Relaxed structures: TiSiO4

Films of TiSiO4 with (001) faces were cut to different thicknesses. Each has the bulk's composition, and bare surfaces. Indices refer to the conventional cell of the ordered crystal (P-421m). The in-plane lattice was held at the bulk's, and all atoms relaxed.

The (001) surface of TiSiO4 (P-421m), 5.7 Å film, relaxed in HSE06:
12
Lattice="4.3617 0 0 0 4.3617 0 0 0 17.2252" pbc="T T F"
O 3.285 1.104 6.275
O 1.077 3.258 6.275
Si 0 2.181 6.922
Ti 2.181 0 7.297
O 0.925 1.256 7.89
O 3.437 3.106 7.89
O 3.106 0.925 9.335
O 1.256 3.437 9.335
Ti 0 2.181 9.928
Si 2.181 0 10.303
O 1.104 1.077 10.95
O 3.258 3.285 10.95

The (001) surface of TiSiO4 (P-421m), 5.7 Å film, relaxed in PBEsol:
12
Lattice="4.3697 0 0 0 4.3697 0 0 0 17.2252" pbc="T T F"
O 3.285 1.101 6.291
O 1.084 3.269 6.291
Si 0 2.185 6.933
Ti 2.185 0 7.342
O 0.918 1.267 7.93
O 3.451 3.103 7.93
O 3.103 0.918 9.295
O 1.267 3.451 9.295
Ti 0 2.185 9.883
Si 2.185 0 10.293
O 1.101 1.084 10.934
O 3.269 3.285 10.934

The (001) surface of TiSiO4 (P-421m), 5.7 Å film, relaxed in r2SCAN:
12
Lattice="4.3691 0 0 0 4.3691 0 0 0 17.2252" pbc="T T F"
O 3.291 1.106 6.282
O 1.078 3.263 6.282
Si 0 2.185 6.925
Ti 2.185 0 7.325
O 0.918 1.267 7.91
O 3.452 3.102 7.91
O 3.102 0.918 9.315
O 1.267 3.452 9.315
Ti 0 2.185 9.901
Si 2.185 0 10.301
O 1.106 1.078 10.944
O 3.263 3.291 10.944

The (001) surface of TiSiO4 (P-421m), 11.4 Å film, relaxed in HSE06:
24
Lattice="4.3617 0 0 0 4.3617 0 0 0 22.9145" pbc="T T F"
O 3.487 1.306 6.584
O 0.875 3.056 6.584
Ti 2.181 0 6.723
Si 0 2.181 7.788
O 1.303 0.878 8.034
O 3.059 3.484 8.034
O 3.483 1.303 9.218
O 0.878 3.059 9.218
Si 2.181 0 9.376
O 1.364 0.817 10.646
Ti 0 2.181 10.638
O 2.998 3.545 10.646
Ti 2.181 0 12.276
O 3.545 1.364 12.269
O 0.817 2.998 12.269
Si 0 2.181 13.538
O 1.303 0.878 13.697
O 3.059 3.483 13.697
O 3.484 1.303 14.88
O 0.878 3.059 14.88
Si 2.181 0 15.126
Ti 0 2.181 16.192
O 1.306 0.875 16.331
O 3.056 3.487 16.331

The (001) surface of TiSiO4 (P-421m), 11.4 Å film, relaxed in PBEsol:
24
Lattice="4.3697 0 0 0 4.3697 0 0 0 22.9145" pbc="T T F"
O 3.494 1.31 6.571
O 0.875 3.06 6.571
Ti 2.185 0 6.696
Si 0 2.185 7.781
O 1.303 0.882 8.02
O 3.067 3.488 8.02
O 3.488 1.303 9.214
O 0.882 3.067 9.214
Si 2.185 0 9.365
O 1.365 0.82 10.642
Ti 0 2.185 10.645
O 3.004 3.55 10.642
Ti 2.185 0 12.269
O 3.55 1.365 12.272
O 0.82 3.004 12.272
Si 0 2.185 13.55
O 1.303 0.882 13.701
O 3.067 3.488 13.701
O 3.488 1.303 14.894
O 0.882 3.067 14.894
Si 2.185 0 15.134
Ti 0 2.185 16.218
O 1.31 0.875 16.344
O 3.06 3.494 16.344

The (001) surface of TiSiO4 (P-421m), 11.4 Å film, relaxed in r2SCAN:
24
Lattice="4.3691 0 0 0 4.3691 0 0 0 22.9145" pbc="T T F"
O 3.497 1.312 6.574
O 0.872 3.057 6.574
Ti 2.185 0 6.696
Si 0 2.185 7.781
O 1.303 0.881 8.022
O 3.066 3.488 8.022
O 3.486 1.302 9.209
O 0.883 3.067 9.209
Si 2.185 0 9.364
O 1.367 0.818 10.637
Ti 0 2.185 10.641
O 3.003 3.551 10.637
Ti 2.185 0 12.273
O 3.551 1.367 12.278
O 0.818 3.003 12.278
Si 0 2.185 13.551
O 1.302 0.883 13.705
O 3.067 3.486 13.705
O 3.488 1.303 14.892
O 0.881 3.066 14.892
Si 2.185 0 15.134
Ti 0 2.185 16.219
O 1.312 0.872 16.341
O 3.057 3.497 16.341

The (001) surface of TiSiO4 (P-421m), 17.1 Å film, relaxed in HSE06:
36
Lattice="4.3617 0 0 0 4.3617 0 0 0 28.6037" pbc="T T F"
O 3.487 1.306 6.6
O 0.875 3.055 6.6
Ti 2.181 0 6.726
Si 0 2.181 7.811
O 1.304 0.876 8.042
O 3.057 3.485 8.042
O 3.485 1.304 9.234
O 0.877 3.057 9.234
Si 2.181 0 9.371
O 1.364 0.816 10.647
O 2.997 3.545 10.647
Ti 0 2.181 10.675
Ti 2.181 0 12.24
O 3.547 1.366 12.292
O 0.815 2.995 12.292
Si 0 2.181 13.613
O 1.308 0.873 13.69
O 3.054 3.489 13.69
O 3.489 1.308 14.914
O 0.873 3.054 14.914
Si 2.181 0 14.991
O 1.366 0.815 16.312
O 2.995 3.547 16.312
Ti 0 2.181 16.363
Ti 2.181 0 17.929
O 3.545 1.364 17.957
O 0.816 2.997 17.957
Si 0 2.181 19.233
O 1.304 0.877 19.37
O 3.057 3.485 19.37
O 3.485 1.304 20.561
O 0.876 3.057 20.561
Si 2.181 0 20.792
Ti 0 2.181 21.878
O 1.306 0.875 22.003
O 3.055 3.487 22.003

The (001) surface of TiSiO4 (P-421m), 17.1 Å film, relaxed in PBEsol:
36
Lattice="4.3697 0 0 0 4.3697 0 0 0 28.6037" pbc="T T F"
O 3.495 1.31 6.577
O 0.875 3.06 6.577
Ti 2.185 0 6.688
Si 0 2.185 7.793
O 1.304 0.88 8.017
O 3.065 3.489 8.017
O 3.489 1.305 9.219
O 0.88 3.065 9.219
Si 2.185 0 9.348
O 1.366 0.819 10.631
O 3.004 3.55 10.631
Ti 0 2.185 10.672
Ti 2.185 0 12.223
O 3.552 1.367 12.287
O 0.817 3.002 12.287
Si 0 2.185 13.614
O 1.306 0.878 13.684
O 3.063 3.491 13.684
O 3.491 1.306 14.92
O 0.878 3.063 14.92
Si 2.185 0 14.99
O 1.367 0.817 16.317
O 3.002 3.552 16.317
Ti 0 2.185 16.381
Ti 2.185 0 17.932
O 3.55 1.366 17.973
O 0.819 3.004 17.973
Si 0 2.185 19.256
O 1.305 0.88 19.385
O 3.065 3.489 19.385
O 3.489 1.304 20.586
O 0.88 3.065 20.586
Si 2.185 0 20.811
Ti 0 2.185 21.916
O 1.31 0.875 22.027
O 3.06 3.495 22.027

The (001) surface of TiSiO4 (P-421m), 17.1 Å film, relaxed in r2SCAN:
36
Lattice="4.3691 0 0 0 4.3691 0 0 0 28.6037" pbc="T T F"
O 3.497 1.312 6.579
O 0.872 3.057 6.579
Ti 2.185 0 6.688
Si 0 2.185 7.793
O 1.305 0.88 8.02
O 3.064 3.489 8.02
O 3.488 1.304 9.214
O 0.881 3.065 9.214
Si 2.185 0 9.347
O 1.367 0.818 10.626
O 3.002 3.551 10.626
Ti 0 2.185 10.667
Ti 2.185 0 12.227
O 3.553 1.369 12.29
O 0.816 3.001 12.29
Si 0 2.185 13.614
O 1.307 0.878 13.689
O 3.062 3.491 13.689
O 3.491 1.307 14.915
O 0.878 3.062 14.915
Si 2.185 0 14.99
O 1.369 0.816 16.313
O 3.001 3.553 16.313
Ti 0 2.185 16.377
Ti 2.185 0 17.937
O 3.551 1.367 17.978
O 0.818 3.002 17.978
Si 0 2.185 19.257
O 1.304 0.881 19.39
O 3.065 3.488 19.39
O 3.489 1.305 20.584
O 0.88 3.064 20.584
Si 2.185 0 20.811
Ti 0 2.185 21.916
O 1.312 0.872 22.025
O 3.057 3.497 22.025
